Relaxed structures: RuCu2Al6

In RuCu2Al6, one Ru atom in 4 was replaced by Fe or Pd. All runs used one cell of 36 atoms, in which the atoms and the lattice relaxed.

Fe substituting for Ru in RuCu2Al6 (P-3m1), 1 in 4, spin-polarized, relaxed in PBE (VASP):
{"group": "P-3m1", "cell": {"a": 8.135, "c": 10.287}, "sites": [["Al", "2c", 0, 0, 0.2418], ["Al", "2d", "1/3", "2/3", 0.4158], ["Al", "2d", "1/3", "2/3", 0.9122], ["Al", "6i", 0.0011, 0.5005, 0.2468], ["Al", "6i", 0.1639, 0.3278, 0.0855], ["Al", "6i", 0.1665, 0.333, 0.5832], ["Cu", "2d", "1/3", "2/3", 0.6599], ["Cu", "6i", 0.1661, 0.3322, 0.3388], ["Fe", "1a", 0, 0, 0], ["Ru", "3e", 0, 0.5, 0]]}

Pd substituting for Ru in RuCu2Al6 (P-3m1), 1 in 4, relaxed in PBE (VASP):
{"group": "P-3m1", "cell": {"a": 8.17, "c": 10.289}, "sites": [["Al", "2c", 0, 0, 0.2527], ["Al", "2d", "1/3", "2/3", 0.0882], ["Al", "2d", "1/3", "2/3", 0.5858], ["Al", "6i", 0.0013, 0.5007, 0.248], ["Al", "6i", 0.167, 0.334, 0.4168], ["Al", "6i", 0.1704, 0.3407, 0.9096], ["Cu", "2d", "1/3", "2/3", 0.3402], ["Cu", "6i", 0.1663, 0.3325, 0.6605], ["Pd", "1a", 0, 0, 0], ["Ru", "3e", 0, 0.5, 0]]}
